Relaxed structures: NbPtGe

Films of NbPtGe with (11-20) faces were cut to different thicknesses. Each has the bulk's composition, and bare surfaces. Indices refer to the conventional cell of the ordered crystal (P-6m2). The in-plane lattice was held at the bulk's, and all atoms relaxed.

The (11-20) surface of NbPtGe (P-6m2), 6.5 Å film, relaxed in r2SCAN:
9
Lattice="2.9491 0 0 0 7.502 0 0 0 17.3154" pbc="T T F"
Ge 1.475 6.153 6.304
Pt 1.475 1.219 6.635
Nb 0 3.76 6.626
Ge 1.475 2.642 8.658
Pt 1.475 5.152 8.658
Nb 0 7.453 8.658
Pt 1.475 1.219 10.68
Nb 0 3.76 10.689
Ge 1.475 6.153 11.011

The (11-20) surface of NbPtGe (P-6m2), 6.5 Å film, relaxed in PBEsol:
9
Lattice="2.9195 0 0 0 7.4745 0 0 0 17.3154" pbc="T T F"
Ge 1.46 6.133 6.316
Pt 1.46 1.222 6.63
Nb 0 3.737 6.625
Ge 1.46 2.626 8.658
Pt 1.46 5.127 8.658
Nb 0 7.436 8.658
Pt 1.46 1.222 10.685
Nb 0 3.737 10.69
Ge 1.46 6.133 10.999

The (11-20) surface of NbPtGe (P-6m2), 8.6 Å film, relaxed in r2SCAN:
12
Lattice="2.9491 0 0 0 7.502 0 0 0 19.4731" pbc="T T F"
Pt 1.475 1.207 6.376
Ge 1.475 6.033 6.382
Nb 0 3.626 6.664
Nb 0 0.102 8.385
Ge 1.475 2.653 8.653
Pt 1.475 5.134 8.791
Pt 1.475 1.383 10.682
Ge 1.475 6.404 10.82
Nb 0 3.853 11.088
Nb 0 7.377 12.809
Ge 1.475 2.282 13.091
Pt 1.475 4.958 13.097

The (11-20) surface of NbPtGe (P-6m2), 8.6 Å film, relaxed in PBEsol:
12
Lattice="2.9195 0 0 0 7.4745 0 0 0 19.4731" pbc="T T F"
Pt 1.46 1.218 6.417
Ge 1.46 6.034 6.388
Nb 0 3.629 6.673
Nb 0 0.083 8.422
Ge 1.46 2.622 8.653
Pt 1.46 5.101 8.781
Pt 1.46 1.363 10.692
Ge 1.46 6.359 10.821
Nb 0 3.82 11.051
Nb 0 7.366 12.8
Ge 1.46 2.297 13.085
Pt 1.46 4.955 13.056

The (11-20) surface of NbPtGe (P-6m2), 10.8 Å film, relaxed in r2SCAN:
15
Lattice="2.9491 0 0 0 7.502 0 0 0 21.6308" pbc="T T F"
Ge 1.475 6.058 6.325
Pt 1.475 1.172 6.519
Nb 0 3.647 6.663
Nb 0 0.01 8.535
Ge 1.475 2.578 8.667
Pt 1.475 5.105 8.71
Pt 1.475 1.354 10.815
Nb 0 3.871 10.815
Ge 1.475 6.397 10.815
Pt 1.475 5.105 12.921
Ge 1.475 2.578 12.964
Nb 0 0.01 13.095
Nb 0 3.647 14.968
Pt 1.475 1.172 15.112
Ge 1.475 6.058 15.305

The (11-20) surface of NbPtGe (P-6m2), 10.8 Å film, relaxed in PBEsol:
15
Lattice="2.9195 0 0 0 7.4745 0 0 0 21.6308" pbc="T T F"
Ge 1.46 6.059 6.335
Pt 1.46 1.193 6.538
Nb 0 3.643 6.664
Nb 0 0.007 8.554
Ge 1.46 2.562 8.678
Pt 1.46 5.078 8.701
Pt 1.46 1.321 10.815
Nb 0 3.838 10.815
Ge 1.46 6.342 10.815
Pt 1.46 5.078 12.93
Ge 1.46 2.562 12.953
Nb 0 0.007 13.077
Nb 0 3.643 14.966
Pt 1.46 1.193 15.093
Ge 1.46 6.059 15.295

The (11-20) surface of NbPtGe (P-6m2), 12.9 Å film, relaxed in r2SCAN:
18
Lattice="2.9491 0 0 0 7.502 0 0 0 23.7885" pbc="T T F"
Ge 1.475 6.017 6.318
Pt 1.475 1.179 6.383
Nb 0 3.613 6.645
Nb 0 0.056 8.373
Ge 1.475 2.65 8.644
Pt 1.475 5.157 8.736
Pt 1.475 1.24 10.623
Nb 0 3.83 10.915
Ge 1.475 6.265 10.917
Nb 0 0.079 12.873
Ge 1.475 2.514 12.872
Pt 1.475 4.991 13.165
Pt 1.475 1.406 15.053
Ge 1.475 6.401 15.144
Nb 0 3.807 15.415
Nb 0 7.364 17.143
Pt 1.475 4.93 17.405
Ge 1.475 2.266 17.47

The (11-20) surface of NbPtGe (P-6m2), 12.9 Å film, relaxed in PBEsol:
18
Lattice="2.9195 0 0 0 7.4745 0 0 0 23.7885" pbc="T T F"
Ge 1.46 6.024 6.344
Pt 1.46 1.19 6.447
Nb 0 3.62 6.659
Nb 0 0.036 8.44
Ge 1.46 2.612 8.647
Pt 1.46 5.111 8.74
Pt 1.46 1.248 10.66
Nb 0 3.809 10.906
Ge 1.46 6.249 10.903
Nb 0 0.072 12.883
Ge 1.46 2.511 12.885
Pt 1.46 4.985 13.128
Pt 1.46 1.374 15.048
Ge 1.46 6.349 15.142
Nb 0 3.773 15.349
Nb 0 7.357 17.129
Pt 1.46 4.928 17.342
Ge 1.46 2.287 17.444
